Relaxed structures: ScPo

Films of ScPo with (11-20) faces were cut to different thicknesses. Each has the bulk's composition, and bare surfaces. The in-plane lattice was held at the bulk's, and all atoms relaxed.

ScPo (P63/mmc), relaxed in r2SCAN (our DFT code):
{"group": "P6_3/mmc", "cell": {"a": 4.087, "c": 7.77}, "sites": [["Po", "2a", 0, 0, 0], ["Sc", "2c", "1/3", "2/3", 0.25]]}

ScPo (P63/mmc), relaxed in PBEsol (our DFT code):
{"group": "P6_3/mmc", "cell": {"a": 4.021, "c": 7.707}, "sites": [["Po", "2a", 0, 0, 0], ["Sc", "2c", "1/3", "2/3", 0.25]]}

ScPo (P63/mmc), relaxed in r2SCAN+D3(BJ) (our DFT code):
{"group": "P6_3/mmc", "cell": {"a": 4.051, "c": 7.731}, "sites": [["Po", "2a", 0, 0, 0], ["Sc", "2c", "1/3", "2/3", 0.25]]}

ScPo (P63/mmc), relaxed in LDA (SIESTA):
{"group": "P6_3/mmc", "cell": {"a": 3.994, "c": 7.677}, "sites": [["Po", "2a", 0, 0, 0], ["Sc", "2c", "1/3", "2/3", 0.25]]}

The (11-20) surface of ScPo (P63/mmc), 4.0 Å film, relaxed in r2SCAN (our DFT code):
8
Lattice="7.7717 0 0 0 7.077 0 0 0 15.0083" pbc="T T F"
Po 0 3.538 6.092
Po 3.886 3.538 6.092
Sc 1.943 1.769 7.504
Sc 5.829 1.769 7.504
Sc 1.943 5.308 7.504
Sc 5.829 5.308 7.504
Po 0 0 8.916
Po 3.886 0 8.916

The (11-20) surface of ScPo (P63/mmc), 4.0 Å film, relaxed in PBEsol (our DFT code):
8
Lattice="7.7075 0 0 0 6.9653 0 0 0 15.0083" pbc="T T F"
Po 0 3.483 6.096
Po 3.854 3.483 6.096
Sc 1.927 1.742 7.505
Sc 5.781 1.741 7.504
Sc 1.927 5.224 7.504
Sc 5.781 5.224 7.505
Po 0 0 8.912
Po 3.854 0 8.912

The (11-20) surface of ScPo (P63/mmc), 4.0 Å film, relaxed in r2SCAN+D3(BJ) (our DFT code):
8
Lattice="7.7287 0 0 0 7.0191 0 0 0 15.0083" pbc="T T F"
Po 0 3.51 6.068
Po 3.864 3.51 6.068
Sc 1.932 1.755 7.504
Sc 5.797 1.755 7.504
Sc 1.932 5.264 7.504
Sc 5.797 5.264 7.504
Po 0 0 8.94
Po 3.864 0 8.94

The (11-20) surface of ScPo (P63/mmc), 4.0 Å film, relaxed in LDA (SIESTA):
8
Lattice="7.675 0 0 0 6.9194 0 0 0 15.0083" pbc="T T F"
Po 0 3.46 6.093
Po 3.838 3.46 6.093
Sc 1.919 1.73 7.504
Sc 5.756 1.73 7.504
Sc 1.919 5.19 7.504
Sc 5.756 5.19 7.504
Po 0 0 8.915
Po 3.838 0 8.915

The (11-20) surface of ScPo (P63/mmc), 6.0 Å film, relaxed in r2SCAN (our DFT code):
12
Lattice="7.7717 0 0 0 7.077 0 0 0 17.0166" pbc="T T F"
Po 0 3.538 6.158
Po 3.886 3.538 6.158
Sc 5.829 1.652 7.001
Sc 1.943 5.425 7.001
Po 0 0 8.508
Po 3.886 0 8.508
Sc 1.943 2.652 8.508
Sc 5.829 4.425 8.508
Sc 5.829 1.652 10.016
Sc 1.943 5.425 10.016
Po 0 3.538 10.858
Po 3.886 3.538 10.858

The (11-20) surface of ScPo (P63/mmc), 6.0 Å film, relaxed in PBEsol (our DFT code):
12
Lattice="7.7075 0 0 0 6.9653 0 0 0 17.0166" pbc="T T F"
Po 0 3.483 6.187
Po 3.854 3.483 6.187
Sc 5.781 1.606 6.998
Sc 1.927 5.36 6.998
Po 0 0 8.508
Po 3.854 0 8.508
Sc 1.927 2.598 8.508
Sc 5.781 4.367 8.508
Sc 5.781 1.606 10.018
Sc 1.927 5.36 10.018
Po 0 3.483 10.829
Po 3.854 3.483 10.829

The (11-20) surface of ScPo (P63/mmc), 6.0 Å film, relaxed in r2SCAN+D3(BJ) (our DFT code):
12
Lattice="7.7287 0 0 0 7.0191 0 0 0 17.0166" pbc="T T F"
Po 0 3.51 6.149
Po 3.864 3.51 6.149
Sc 5.797 1.626 6.994
Sc 1.932 5.393 6.994
Po 0 0 8.508
Po 3.864 0 8.508
Sc 1.932 2.628 8.508
Sc 5.797 4.391 8.508
Sc 5.797 1.626 10.022
Sc 1.932 5.393 10.022
Po 0 3.51 10.868
Po 3.864 3.51 10.868

The (11-20) surface of ScPo (P63/mmc), 6.0 Å film, relaxed in LDA (SIESTA):
12
Lattice="7.675 0 0 0 6.9194 0 0 0 17.0166" pbc="T T F"
Po 0 3.46 6.201
Po 3.838 3.46 6.201
Sc 5.756 1.596 7.016
Sc 1.919 5.323 7.016
Po 0 0 8.508
Po 3.838 0 8.508
Sc 1.919 2.581 8.508
Sc 5.756 4.339 8.508
Sc 5.756 1.596 10
Sc 1.919 5.323 10
Po 0 3.46 10.816
Po 3.838 3.46 10.816

The (11-20) surface of ScPo (P63/mmc), 8.0 Å film, relaxed in r2SCAN (our DFT code):
16
Lattice="7.7717 0 0 0 7.077 0 0 0 19.0249" pbc="T T F"
Po 0 3.538 6.182
Po 3.886 3.538 6.182
Sc 5.829 1.704 7.13
Sc 1.943 5.373 7.13
Po 0 0 8.453
Po 3.886 0 8.453
Sc 1.943 2.475 8.461
Sc 5.829 4.602 8.461
Sc 5.829 1.064 10.564
Po 0 3.538 10.572
Po 3.886 3.538 10.572
Sc 1.943 6.013 10.564
Sc 1.943 1.834 11.895
Sc 5.829 5.243 11.895
Po 0 0 12.843
Po 3.886 0 12.843

The (11-20) surface of ScPo (P63/mmc), 8.0 Å film, relaxed in PBEsol (our DFT code):
16
Lattice="7.7075 0 0 0 6.9653 0 0 0 19.0249" pbc="T T F"
Po 0 3.483 6.205
Po 3.854 3.483 6.205
Sc 5.781 1.649 7.179
Sc 1.927 5.316 7.179
Sc 1.927 2.394 8.403
Sc 5.781 4.571 8.403
Po 0 0 8.559
Po 3.854 0 8.559
Po 0 3.483 10.466
Po 3.854 3.483 10.466
Sc 5.781 1.089 10.622
Sc 1.927 5.877 10.622
Sc 1.927 1.834 11.846
Sc 5.781 5.132 11.846
Po 0 0 12.82
Po 3.854 0 12.82

The (11-20) surface of ScPo (P63/mmc), 8.0 Å film, relaxed in r2SCAN+D3(BJ) (our DFT code):
16
Lattice="7.7287 0 0 0 7.0191 0 0 0 19.0249" pbc="T T F"
Po 0 3.51 6.17
Po 3.864 3.51 6.17
Sc 5.797 1.673 7.123
Sc 1.932 5.346 7.123
Sc 1.932 2.455 8.446
Sc 5.797 4.564 8.446
Po 0 0 8.475
Po 3.864 0 8.475
Po 0 3.51 10.55
Po 3.864 3.51 10.55
Sc 5.797 1.054 10.579
Sc 1.932 5.965 10.579
Sc 1.932 1.836 11.902
Sc 5.797 5.183 11.902
Po 0 0 12.854
Po 3.864 0 12.854

The (11-20) surface of ScPo (P63/mmc), 8.0 Å film, relaxed in LDA (SIESTA):
16
Lattice="7.675 0 0 0 6.9194 0 0 0 19.0249" pbc="T T F"
Po 0 3.46 6.218
Po 3.838 3.46 6.218
Sc 5.756 1.641 7.205
Sc 1.919 5.278 7.205
Sc 1.919 2.375 8.401
Sc 5.756 4.544 8.401
Po 0 0 8.576
Po 3.838 0 8.576
Po 0 3.46 10.449
Po 3.838 3.46 10.449
Sc 5.756 1.084 10.624
Sc 1.919 5.835 10.624
Sc 1.919 1.818 11.82
Sc 5.756 5.101 11.82
Po 0 0 12.807
Po 3.838 0 12.807
